Cubic LuTiRu2 from first principles

LuTiRu2 was derived from LuRu (Pm-3m) by replacing 50% of the Lu by Ti in an ordered pattern.

The geometry is from PBEsol (VASP, 500 eV cutoff) under symmetry constraints. Values from the machine-learned potential PET-OMAD-S and LDA (GPAW) follow a separate relaxation.

Computing times, on virtual CPUs of a shared Intel Xeon server
Method | k-points | One run
PBEsol (VASP) | 10×10×10 | not given
LDA (GPAW) | 10×10×10 | 96 s on 2 CPUs
rSCAN (VASP) | 10×10×10 | not given
PET-OMAD-S | n/a | under 1 s on 1 CPU
One run is the wall time to compute the 4-atom cell from scratch, at fixed geometry with those k-points, plus any analysis of its bands, orbitals and charges, which differs between methods.

The thermal expansion is from quasi-harmonic theory to first order, for the perfect crystal. Against 85 measured crystals, PBEsol's mean coefficient was typically 8% off in insulators and 12% in metals, mostly too low, and one time in ten a quarter off or more. The phonons were computed in supercells, with k-meshes of their own and a smearing of 0.3 eV. The learned potential's expansion is only a rough guide: typically 10% off PBEsol's, and at times a third or more. A metal's electrons add a small part, which the learned potential leaves out. The heat capacity is that of harmonic phonons and any free electrons at the static lattice, with the work of expansion. Against 97 measured crystals, PBEsol's heat capacity was typically 1.5% off, and one time in ten 5% or more.

The crystal is cubic (Fm-3m). Its primitive cell in POSCAR format:
LuTiRu2
1.0
3.1644 0 3.1644
0 3.1644 3.1644
-3.1644 0 3.1644
Ru Ti Lu
2 1 1
Direct
0.25 0.5 0.75
0.75 0.5 0.25
0 0 0
0.5 0 0.5

At 0 K, PBEsol finds no imaginary vibration at the zone centre. Its PBEsol energy of mixing from LuRu and TiRu in the Pm-3m structure is +63 meV/atom.

Property | PBEsol | PET-OMAD-S | LDA
Formation energy (eV/atom) | −0.486 | −0.481 | n/a
Volume per atom (Å³) | 15.84 | 15.83 | 15.39
Mean linear thermal expansion coefficient at 300 K (10⁻⁶/K) | 8.43 | 9.23 | n/a
Heat capacity at constant pressure at 300 K (J/(K·mol of atoms)) | 24.3 | 24.1 | n/a

It has no band gap in PBEsol, and the states at the Fermi level are mainly Ru d and Ti d.